Computed properties of In4Al3N6As (R3m)

In4Al3N6As was derived from In4Al3P6As (R3m; itself made from InP by substitution) by replacing P by N.

r2SCAN: meta-GGA DFT (our DFT code), gave the structure
HSE06: hybrid DFT (our DFT code), relaxed for itself
PBEsol: plane-wave DFT (our DFT code), relaxed for itself
PET-OMAD-S: machine-learned potential, relaxed for itself

Computing times, on virtual CPUs of a shared Intel Xeon server
Method | k-points | One run
r2SCAN (our DFT code) | 9×9×9 | 3.7 min on 2 CPUs
r2SCAN (VASP) | 9×9×9 | not given
PBEsol (our DFT code) | 9×9×9 | 2.6 min on 1 CPU
HSE06 (our DFT code) | 9×9×9 | 2.6 min on 16 CPUs
HSE12 (our DFT code) | 9×9×9 | 2.8 min on 16 CPUs
PET-OMAD-S | n/a | under 1 s on 1 CPU
One run is the wall time to compute the 14-atom cell from scratch, at fixed geometry with those k-points, plus any analysis of its bands, orbitals and charges, which differs between methods.

HSE06 tends to make a metal's bands too wide and its moments too large, so a GGA is often nearer to measurement. The density of states is a broadened average over interpolated bands, and can be 20% or more from the value at the Fermi level itself.

The crystal is trigonal (R3m). Its primitive cell in POSCAR format:
In4Al3N6As
1.0
1.7279 2.9928 0
-1.7279 2.9928 0
0 -1.9952 20.1636
Al N As In
3 6 1 4
Direct
0.2722 0.2722 0.8166
0.5652 0.5652 0.6956
0.8582 0.8582 0.5746
0.2412 0.2412 0.7237
0.5343 0.5343 0.603
0.8276 0.8276 0.4829
0.1124 0.1124 0.3372
0.3971 0.3971 0.1913
0.6818 0.6818 0.0454
0.9589 0.9589 0.8766
0.0026 0.0026 0.0078
0.1478 0.1478 0.4435
0.4328 0.4328 0.2984
0.7178 0.7178 0.1534

Property | r2SCAN | HSE06 | PBEsol | PET-OMAD-S
Formation energy (eV/atom) | −0.456 | −0.320 | −0.348 | −0.374
Volume per atom (Å³) | 14.90 | 14.80 | 14.82 | 14.84
Bulk modulus (GPa) | n/a | n/a | n/a | 128
Density of states within 0.4 eV of E_F (states/eV per atom) | 0.04 | 0.04 | 0.06 | n/a
Highest phonon at Γ (cm⁻¹) | n/a | n/a | 765 | 778

It has no band gap in r2SCAN. It has none in HSE06 or HSE12 either.

At 0 K, PBEsol finds no imaginary vibration at the zone centre.